Crystal record: InGa3Se4 (R3m)

This crystal was built from InGa3S4 (R3m; itself made from GaS by substitution) by replacing S by Se.

The geometry is from HSE06+D3 (VASP, 450 eV cutoff) under symmetry constraints. Single-point runs followed with TASK (VASP). Values from r2SCAN+D3(BJ) (VASP) and rev-vdW-DF2 (VASP) follow a separate relaxation.

Computing times, on virtual CPUs of a shared AMD EPYC server
Method | k-points | One run
HSE06+D3 (VASP) | 3×3×3 | 8.2 min on 16 CPUs
rev-vdW-DF2 (VASP) | 11×11×11 | 2.6 min on 12 CPUs
r2SCAN+D3(BJ) (VASP) | 11×11×11 | 3.2 min on 12 CPUs
TASK (VASP) | 11×11×11 | 6.2 min on 6 CPUs
One run is the wall time to compute the 8-atom cell from scratch, at fixed geometry with those k-points, plus any analysis of its bands, orbitals and charges, which differs between methods. Semilocal runs correct the energies, forces and stresses of HSE06+D3 (VASP) for a coarse k-mesh, and a single run's time leaves them out.

HSE06+D3 (VASP): In tests on layered crystals, this functional mostly had a layer's own lattice within 1%, but put the layers 2 to 3% too far apart. TASK is a meta-GGA for band gaps, whose exchange depends strongly on the kinetic energy density, with LDA correlation. The HSE06+D3 k-mesh is coarse, which can put its gap about 0.1 eV off.

Trigonal, R3m (No. 160, hexagonal axes), with a = 3.831 Å, c = 49.758 Å
Se 3a (0, 0, 0.1200), 3a (0, 0, 0.3854), 3a (0, 0, 0.6162), 3a (0, 0, 0.8807)
Ga 3a (0, 0, 0.4758), 3a (0, 0, 0.9721), 3a (0, 0, 0.5249)
In 3a (0, 0, 0.0248)

Property | Method and value
Band gap (eV) | HSE06+D3 gives 1.49, r2SCAN+D3(BJ) gives 1.02, TASK gives 1.84, rev-vdW-DF2 gives 0.33
Formation energy (eV/atom) | r2SCAN+D3(BJ) gives −0.652, rev-vdW-DF2 gives −0.525
Volume per atom (Å³) | HSE06+D3 gives 26.35, r2SCAN+D3(BJ) gives 25.76, rev-vdW-DF2 gives 26.22
Harmonic-mean electron mass (m_e) | r2SCAN+D3(BJ) gives 0.131, rev-vdW-DF2 gives 0.071
Harmonic-mean hole mass (m_e) | r2SCAN+D3(BJ) gives 0.28, rev-vdW-DF2 gives 0.12

In HSE06+D3 the gap is direct; the valence edge is mainly Se p; the conduction edge is mainly Ga s and Se s.